Relaxed structures: AlCu

The crystal structure of AlCu was changed from P-1 to C2/m, CsCl type or CuPt type. The composition was held, and the atoms and the lattice relaxed within each structure's symmetry.

AlCu (P-1), relaxed in r2SCAN (VASP):
{"group": "P-1", "cell": {"a": 4.061, "b": 6.317, "c": 6.333, "alpha": 65.49, "beta": 71.34, "gamma": 71.38}, "sites": [["Al", "1h", 0.5, 0.5, 0.5], ["Al", "2i", 0.1556, 0.5391, 0.1499], ["Al", "2i", 0.3774, 0.0053, 0.2398], ["Cu", "1a", 0, 0, 0], ["Cu", "2i", 0.1089, 0.2284, 0.5543], ["Cu", "2i", 0.2579, 0.7596, 0.7243]]}
